Relaxed structures: Mn2TiCrTe6

One point defect at a time was put into Mn2TiCrTe6: Mn vacancy (next to 1 Cr and 6 Te); Te-on-Mn antisite (next to 6 Te and 1 Ti); Te vacancy (site 2 of 2). The perfect cell has 30 atoms. Its lattice was held, and the atoms relaxed.

Mn2TiCrTe6 (R3), spin-polarized, relaxed in r2SCAN:
{"group": "R3", "cell": {"a": 7.024, "c": 18.353}, "sites": [["Cr", "3a", 0, 0, 0.1755], ["Mn", "3a", 0, 0, 0.4977], ["Mn", "3a", 0, 0, 0.9982], ["Te", "9b", 0.0114, 0.3377, 0.7579], ["Te", "9b", 0.0155, 0.6793, 0.2563], ["Ti", "3a", 0, 0, 0.6738]]}

A neutral Mn vacancy (next to 1 Cr and 6 Te) in Mn2TiCrTe6 (R3), 30-atom cell, spin-polarized, relaxed in r2SCAN:
29
Lattice="3.5118 -6.0826 0 3.5118 6.0826 0 0 0 18.3531" pbc="T T T"
Te 4.662 -4.024 1.352
Te 1.208 -2.025 1.352
Te 4.666 -0.033 1.352
Cr 3.512 2.028 2.774
Mn 3.512 -2.028 2.975
Te 2.337 0.056 4.361
Te 5.807 1.996 4.361
Te 2.392 4.031 4.361
Ti 0 0 5.937
Mn 3.512 2.028 6.069
Te 4.591 -4.083 7.498
Te 1.193 -1.934 7.498
Te 4.752 -0.066 7.498
Cr 3.512 -2.028 8.999
Mn 0 0 9.22
Te 2.333 -3.975 10.596
Te 5.787 -2.075 10.596
Te 2.415 -0.033 10.596
Ti 3.512 2.028 12.123
Mn 3.512 -2.028 12.348
Te 4.71 0.106 13.757
Te 1.248 1.951 13.757
Te 4.577 4.026 13.757
Cr 0 0 15.256
Mn 3.512 2.028 15.379
Te 2.266 0.053 16.795
Te 5.844 1.936 16.795
Te 2.425 4.093 16.795
Ti 3.512 -2.028 18.211

A neutral Mn vacancy (next to 1 Cr and 6 Te) in Mn2TiCrTe6 (R3), 30-atom cell, spin-polarized, relaxed in PBEsol:
29
Lattice="3.3788 -5.8522 0 3.3788 5.8522 0 0 0 17.6061" pbc="T T T"
Te 4.552 0.013 1.342
Te 1.114 1.903 1.342
Te 4.47 3.935 1.342
Mn 3.379 -1.951 2.768
Cr 3.379 1.951 2.766
Te 2.255 -3.872 4.211
Te 5.605 -1.963 4.211
Te 2.276 -0.017 4.211
Ti 0 0 5.75
Mn 3.379 1.951 5.751
Te 4.489 -3.879 7.236
Te 1.154 -1.948 7.236
Te 4.493 -0.025 7.236
Cr 3.379 -1.951 8.714
Mn 0 0 8.724
Te 2.271 -3.904 10.154
Te 5.624 -1.933 10.154
Te 2.241 -0.015 10.154
Mn 3.379 -1.951 11.702
Ti 3.379 1.951 11.703
Te 4.531 0.003 13.186
Te 1.116 1.927 13.186
Te 4.49 3.922 13.186
Cr 0 0 14.632
Mn 3.379 1.951 14.619
Te 2.212 0.1 16.087
Te 5.565 1.865 16.087
Te 2.36 3.887 16.087
Ti 3.379 -1.951 17.507

A neutral Te-on-Mn antisite (next to 6 Te and 1 Ti) in Mn2TiCrTe6 (R3), 30-atom cell, spin-polarized, relaxed in r2SCAN:
30
Lattice="3.5118 -6.0826 0 3.5118 6.0826 0 0 0 18.3531" pbc="T T T"
Mn 0 0 0.042
Te 4.731 -3.969 1.373
Te 1.221 -2.113 1.373
Te 4.583 -0.001 1.373
Cr 3.512 2.028 2.826
Mn 3.512 -2.028 3.01
Te 2.351 0.07 4.358
Te 5.787 2.001 4.358
Te 2.397 4.012 4.358
Ti 0 0 5.736
Mn 3.512 2.028 6.065
Te 4.552 -4.065 7.389
Te 1.227 -1.91 7.389
Te 4.756 -0.108 7.389
Cr 3.512 -2.028 8.865
Te 0 0 9.413
Te 2.256 -3.727 10.635
Te 5.612 -2.265 10.635
Te 2.668 -0.09 10.635
Ti 3.512 2.028 12.285
Mn 3.512 -2.028 12.532
Te 4.755 0.122 13.731
Te 1.241 1.904 13.731
Te 4.54 4.056 13.731
Cr 0 0 15.237
Mn 3.512 2.028 15.442
Te 2.412 -4.076 16.719
Te 5.836 -1.956 16.719
Te 2.288 -0.051 16.719
Ti 3.512 -2.028 18.227

A neutral Te-on-Mn antisite (next to 6 Te and 1 Ti) in Mn2TiCrTe6 (R3), 30-atom cell, spin-polarized, relaxed in PBEsol:
30
Lattice="3.3788 -5.8522 0 3.3788 5.8522 0 0 0 17.6061" pbc="T T T"
Te 4.498 0.05 1.354
Te 1.173 1.932 1.354
Te 4.466 3.87 1.354
Mn 3.379 -1.951 2.706
Cr 3.379 1.951 2.799
Te 2.29 -3.872 4.123
Te 5.588 -1.933 4.123
Te 2.259 -0.047 4.123
Mn 3.379 1.951 5.53
Ti 0 0 5.708
Te 4.535 -3.759 6.961
Te 1.235 -2.048 6.961
Te 4.366 -0.045 6.961
Cr 3.379 -1.951 8.477
Te 0 0 8.889
Te 2.18 -3.554 10.279
Te 5.366 -2.187 10.279
Te 2.59 -0.111 10.279
Ti 3.379 1.951 11.876
Mn 3.379 -1.951 12.023
Te 4.573 0.011 13.285
Te 1.102 1.887 13.285
Te 4.462 3.955 13.285
Mn 3.379 1.951 14.671
Cr 0 0 14.759
Te 2.271 0.036 16.08
Te 5.591 1.949 16.08
Te 2.275 3.867 16.08
Ti 3.379 -1.951 17.575
Mn 0 0 17.555

A neutral Te vacancy (site 2 of 2) in Mn2TiCrTe6 (R3), 30-atom cell, spin-polarized, relaxed in r2SCAN:
29
Lattice="3.5118 -6.0826 0 3.5118 6.0826 0 0 0 18.3531" pbc="T T T"
Mn 0.022 -0.025 0.062
Te 4.735 -3.96 1.418
Te 1.247 -2.128 1.42
Te 4.585 -0.02 1.415
Cr 3.531 2.028 2.897
Mn 3.532 -2.041 3.09
Te 2.349 0.074 4.421
Te 5.835 1.972 4.426
Te 2.415 4.036 4.433
Ti 0.059 -0.013 5.922
Mn 3.477 2.034 6.127
Te 1.293 -1.993 7.458
Te 4.831 0.046 7.538
Te 4.582 -4.097 7.621
Cr 3.605 -1.921 8.898
Mn 3.607 5.913 9.081
Te 5.758 -2.088 10.565
Te 2.391 -0.064 10.568
Ti 3.185 2.031 12.246
Mn 3.556 -1.881 12.364
Te 4.766 0.235 13.53
Te 4.543 3.988 13.585
Te 4.598 -4.071 13.754
Cr 6.979 -0.019 15.172
Mn 3.523 2.03 15.384
Te 2.382 -4.117 16.745
Te 5.83 -1.961 16.694
Te 2.275 -0.072 16.662
Ti 3.502 -2.02 18.229

A neutral Te vacancy (site 2 of 2) in Mn2TiCrTe6 (R3), 30-atom cell, spin-polarized, relaxed in PBEsol:
29
Lattice="3.3788 -5.8522 0 3.3788 5.8522 0 0 0 17.6061" pbc="T T T"
Te 4.505 0.008 1.399
Te 1.173 1.945 1.389
Te 4.498 3.851 1.39
Mn 3.381 -1.976 2.848
Cr 3.394 1.936 2.847
Te 2.272 -0.027 4.241
Te 2.269 -3.911 4.257
Te 2.234 3.866 4.263
Ti 0.036 -0.048 5.783
Mn 3.348 1.924 5.761
Te 1.204 -2.049 7.208
Te 4.507 0.029 7.237
Te 4.461 -3.899 7.323
Mn 3.427 5.725 8.562
Cr 3.412 -1.895 8.705
Te 5.624 -1.904 10.143
Te 2.177 -0.014 10.136
Mn 3.423 -1.812 11.713
Ti 3.166 1.955 11.735
Te 4.611 0.141 13.052
Te 4.484 3.899 13.091
Te 4.42 -3.851 13.211
Cr 6.755 0 14.611
Mn 3.384 1.973 14.616
Te 2.261 0.026 16.005
Te 5.606 1.925 16.044
Te 2.278 3.905 16.017
Ti 3.381 -1.955 17.542
Mn 0.021 -0.008 17.55
